MnCu2Ti2F14 (Cm)

The starting structure is that of Zr2Ag2ZnF14 (C2/m), with Zn replaced by Mn, Ag replaced by Cu, and Zr replaced by Ti.

Method
VASP relaxed the atoms and the lattice in PBE+U, with PBE PAW potentials (F, Ti_pv, Mn_pv, Cu), a 520 eV cutoff, Gaussian smearing of 0.05 eV, U = 3.9 eV on Mn d and 5×5×3 k-points along the computed cell's own vectors. r2SCAN was run once at that geometry, with no U, from the same starting spins. The spins are collinear and spin–orbit coupling is left out, so no moment has an orbital part. An atom's moment is the part within a sphere round it, so the atoms' moments needn't add up to the cell's. In a test, such moments on V to Ni lay typically 0.2 to 0.4 μB from measured ordered moments. In a test, a search of spin orders like the one below ended with antiparallel spins for three in four known antiferromagnets, and with parallel ones for seven in eight ferromagnets.

Computing times, on virtual CPUs of a shared server
Method | k-points | Work | Runs | Total CPU time
PBE+U (VASP) | 5×5×3 | 1 cell of 19 atoms, relaxed | 31 | 14 h
r2SCAN (VASP) | 5×5×3 | 1 cell of 19 atoms, fixed geometry | 1 | 1.9 h
A total includes any relaxation, mostly from another method's geometry, and further runs for band edges, spin states, other properties or references, whose cells and meshes can differ.

A machine-learned potential finds that the relaxed structure, once disturbed, distorts and gains about 17 meV per atom or more. The PBE+U formation energy is against the pure elements, each relaxed by the same method but with no U on Mn. It includes the fitted corrections of Wang et al. (2021) that the Materials Project uses: −0.462 eV for each F and −1.668 eV for each Mn. In a test on known compounds, such values lay typically 0.05 eV per atom from measured enthalpies, and over 0.18 in one case of ten. It doesn't show whether the crystal is stable against other compounds.

Structure
The crystal is monoclinic (Cm). Its 19-atom cell in fractional coordinates:
a, b, c = 5.372, 5.372, 9.569 Å; α, β, γ = 85.39°, 85.39°, 70.72°
F 0.0759 0.0759 0.8908
F 0.2118 0.6207 0.8418
F 0.6207 0.2118 0.8418
F 0.7226 0.7226 0.8937
F 0.079 0.079 0.6318
F 0.9978 0.6112 0.6275
F 0.6112 0.9978 0.6275
F 0.5167 0.5167 0.5565
F 0.3887 0.9704 0.3626
F 0.9704 0.3887 0.3626
F 0.911 0.911 0.3547
F 0.2868 0.2868 0.1251
F 0.2647 0.8034 0.1364
F 0.8034 0.2647 0.1364
Ti 0.9168 0.9168 0.7836
Ti 0.1041 0.1041 0.2425
Mn 0.4995 0.4995 0.9977
Cu 0.3052 0.3052 0.6238
Cu 0.7138 0.7138 0.4631

Spin moments in μB, in the same order of atoms:
PBE+U: 0.00 0.01 0.01 0.01 0.05 0.05 0.05 −0.02 −0.02 −0.02 −0.04 0.01 0.01 0.01 0.04 0.02 4.67 0.61 −0.65
r2SCAN: 0.00 0.02 0.02 0.02 0.04 0.04 0.04 −0.01 −0.02 −0.02 −0.04 0.01 0.01 0.01 0.05 0.03 4.61 0.74 −0.77

Results
Net spin moment of the 19-atom cell: PBE+U gives 5.00 μB, r2SCAN gives 5.00 μB
Formation energy: PBE+U gives −2.975 eV/atom
Volume: PBE+U gives 13.65 Å³ per atom

In PBE+U the state given has antiparallel spins that don't cancel, and a gap at the computed k-points. Its spins started with sizes of 5 μB on Mn and 1 μB on Cu. The crystal was first relaxed from a start with parallel spins, and two other patterns of signs were then tried at that geometry. The lower lay 34 meV per atom of Cu or Mn below the first state, so it was relaxed in its turn and is the one given. The first had parallel spins, with a net moment of 6.70 μB for this cell. An order that wasn't tried may lie lower. The relaxation kept the symmetry of the atoms and their starting spins. Any distortions of under 0.02 Å were then averaged out. The crystal started in the space group C2/m and ended in Cm. That change may belong to this one state at 0 K, and need not be seen in a sample.